Relaxed structures: AgAl3

In AgAl3, every Ag atom was replaced by Cu, Ru or Pt. Each began in the structure of AgAl3, and the atoms and the lattice relaxed within its symmetry.

AgAl3 (Pmmn), relaxed in LDA (VASP):
{"group": "Pmmn", "origin": 2, "cell": {"a": 2.873, "b": 3.982, "c": 11.05}, "sites": [["Ag", "2a", 0.25, 0.25, 0.9311], ["Al", "2a", 0.25, 0.25, 0.1812], ["Al", "2a", 0.25, 0.25, 0.4334], ["Al", "2a", 0.25, 0.25, 0.6862]]}

CuAl3 (Pmmn), relaxed in r2SCAN (our DFT code):
{"group": "Pmmn", "origin": 2, "cell": {"a": 2.781, "b": 3.88, "c": 10.818}, "sites": [["Al", "2a", 0.25, 0.25, 0.1662], ["Al", "2a", 0.25, 0.25, 0.4312], ["Al", "2a", 0.25, 0.25, 0.6982], ["Cu", "2a", 0.25, 0.25, 0.936]]}

CuAl3 (Pmmn), relaxed in PBEsol (our DFT code):
{"group": "Pmmn", "origin": 2, "cell": {"a": 2.79, "b": 3.88, "c": 10.851}, "sites": [["Al", "2a", 0.25, 0.25, 0.1643], ["Al", "2a", 0.25, 0.25, 0.4305], ["Al", "2a", 0.25, 0.25, 0.6993], ["Cu", "2a", 0.25, 0.25, 0.9358]]}

CuAl3 (Pmmn), relaxed in LDA (VASP):
{"group": "Pmmn", "origin": 2, "cell": {"a": 2.767, "b": 3.85, "c": 10.789}, "sites": [["Al", "2a", 0.25, 0.25, 0.1631], ["Al", "2a", 0.25, 0.25, 0.43], ["Al", "2a", 0.25, 0.25, 0.7], ["Cu", "2a", 0.25, 0.25, 0.9358]]}

RuAl3 (Pmmn), relaxed in r2SCAN (our DFT code):
{"group": "Pmmn", "origin": 2, "cell": {"a": 2.824, "b": 3.868, "c": 10.978}, "sites": [["Al", "2a", 0.25, 0.25, 0.1601], ["Al", "2a", 0.25, 0.25, 0.4329], ["Al", "2a", 0.25, 0.25, 0.6985], ["Ru", "2a", 0.25, 0.25, 0.9255]]}

RuAl3 (Pmmn), relaxed in PBEsol (our DFT code):
{"group": "Pmmn", "origin": 2, "cell": {"a": 2.797, "b": 3.872, "c": 11.133}, "sites": [["Al", "2a", 0.25, 0.25, 0.157], ["Al", "2a", 0.25, 0.25, 0.4308], ["Al", "2a", 0.25, 0.25, 0.7014], ["Ru", "2a", 0.25, 0.25, 0.9267]]}

RuAl3 (Pmmn), relaxed in LDA (VASP):
{"group": "Pmmn", "origin": 2, "cell": {"a": 2.778, "b": 3.853, "c": 11.093}, "sites": [["Al", "2a", 0.25, 0.25, 0.1564], ["Al", "2a", 0.25, 0.25, 0.4305], ["Al", "2a", 0.25, 0.25, 0.7016], ["Ru", "2a", 0.25, 0.25, 0.9267]]}

PtAl3 (Pmmn), relaxed in r2SCAN (our DFT code):
{"group": "Pmmn", "origin": 2, "cell": {"a": 2.868, "b": 3.901, "c": 11.077}, "sites": [["Al", "2a", 0.25, 0.25, 0.1642], ["Al", "2a", 0.25, 0.25, 0.43], ["Al", "2a", 0.25, 0.25, 0.6891], ["Pt", "2a", 0.25, 0.25, 0.9173]]}

PtAl3 (Pmmn), relaxed in PBEsol (our DFT code):
{"group": "Pmmn", "origin": 2, "cell": {"a": 2.853, "b": 3.91, "c": 11.139}, "sites": [["Al", "2a", 0.25, 0.25, 0.1615], ["Al", "2a", 0.25, 0.25, 0.4288], ["Al", "2a", 0.25, 0.25, 0.6909], ["Pt", "2a", 0.25, 0.25, 0.9188]]}

PtAl3 (Pmmn), relaxed in LDA (VASP):
{"group": "Pmmn", "origin": 2, "cell": {"a": 2.842, "b": 3.89, "c": 11.068}, "sites": [["Al", "2a", 0.25, 0.25, 0.1614], ["Al", "2a", 0.25, 0.25, 0.4286], ["Al", "2a", 0.25, 0.25, 0.6903], ["Pt", "2a", 0.25, 0.25, 0.9185]]}

RuAl3 (Pmmn), held on the lattice of AgAl3, relaxed in r2SCAN (our DFT code):
{"group": "Pmmn", "origin": 2, "cell": {"a": 2.894, "b": 3.996, "c": 11.191}, "sites": [["Al", "2a", 0.25, 0.25, 0.1524], ["Al", "2a", 0.25, 0.25, 0.4325], ["Al", "2a", 0.25, 0.25, 0.7005], ["Ru", "2a", 0.25, 0.25, 0.9232]]}

RuAl3 (Pmmn), held on the lattice of AgAl3, relaxed in PBEsol (our DFT code):
{"group": "Pmmn", "origin": 2, "cell": {"a": 2.896, "b": 4.007, "c": 11.146}, "sites": [["Al", "2a", 0.25, 0.25, 0.1512], ["Al", "2a", 0.25, 0.25, 0.432], ["Al", "2a", 0.25, 0.25, 0.7006], ["Ru", "2a", 0.25, 0.25, 0.9238]]}

RuAl3 (Pmmn), held on the lattice of AgAl3, relaxed in LDA (VASP):
{"group": "Pmmn", "origin": 2, "cell": {"a": 2.874, "b": 3.981, "c": 11.051}, "sites": [["Al", "2a", 0.25, 0.25, 0.1513], ["Al", "2a", 0.25, 0.25, 0.432], ["Al", "2a", 0.25, 0.25, 0.6999], ["Ru", "2a", 0.25, 0.25, 0.9237]]}
